Computed properties of CrPd (P4/mmm)

CrPd was built from CrPt (P4/mmm) by replacing Pt by Pd.

How was it computed?
The geometry is from PBEsol (VASP, 500 eV cutoff) under symmetry constraints. Values from the machine-learned potential PET-OMat-S follow a separate relaxation.

Computing times, on virtual CPUs of a shared Intel Xeon server
Method | k-points | One run
PBEsol (VASP) | 11×11×11 | not given
PET-OMat-S | n/a | under 1 s on 1 CPU
PBEsol+DMFT (w2dynamics) | 20×20×14 | 10 min on 8 CPUs
One run is the wall time to compute the 4-atom cell from scratch, at fixed geometry with those k-points, plus any analysis of its bands, orbitals and charges, which differs between methods. DMFT's k-points and times are for primitive cells, which can have fewer atoms, and one run covers its bands and all the iterations of its loop.

A machine-learned potential finds that this structure, once disturbed, distorts and gains at least 67 meV per atom. The anisotropy is the energy with the spins across an axis, as a mean over such directions, less that with them along it. Here that axis is the magnetic structure's main axis of symmetry. It is the spin-orbit part alone, with no dipolar or shape energy, for a perfectly ordered crystal at 0 K, from the magnetic force theorem on a finer k-mesh than the one listed (in the first method, 18×18×18). In tests on 17 metals, PBEsol gave the measured sign for 16, but came within a factor of two for only 10. Bulk CrPd was computed with one antiparallel order, which can lower its symmetry. At its relaxed geometry under PBEsol, the parallel order ends about 210 meV per magnetic atom higher, and no other order was tried.

Where are the atoms?
{"space_group": "P4/mmm (No. 123)", "abc_angstrom": [2.657, 2.657, 3.799], "angles": [90, 90, 90], "sites": [["Cr", "1a", 0, 0, 0], ["Pd", "1d", 0.5, 0.5, 0.5]]}

What is known of its stability?
At 0 K, PBEsol finds no imaginary vibration at the zone centre, though PET-OMat-S finds it unstable, with imaginary vibration in a supercell of 32 atoms (down to 70i cm⁻¹). In PBEsol it is unstable against its elements.

What does the calculation predict?
Method | Formation energy (eV/atom) | Volume per atom (Å³) | Magnetocrystalline anisotropy (positive for an easy axis), in meV/atom | Magnetocrystalline anisotropy per volume (positive for an easy axis), in MJ/m³
PBEsol | 0.096 | 13.41 | 0.040 | 0.47
PET-OMat-S | 0.161 | 13.50 | n/a | n/a

It has no band gap in PBEsol, and the states at the Fermi level are mainly Cr d and Pd d. Dynamical mean-field theory (PBEsol+DMFT in w2dynamics; U = 4.5 eV and J = 0.7 eV on Cr d; U = 5.1 eV and J = 0.7 eV on Pd d) describes the paramagnet at 600 K. Such results depend on U and J. The paramagnet is a bad metal, in which d electrons of Cr scatter too strongly to form quasiparticles, so it has no mass enhancement. It has unscreened d moments of up to 4.0 μB.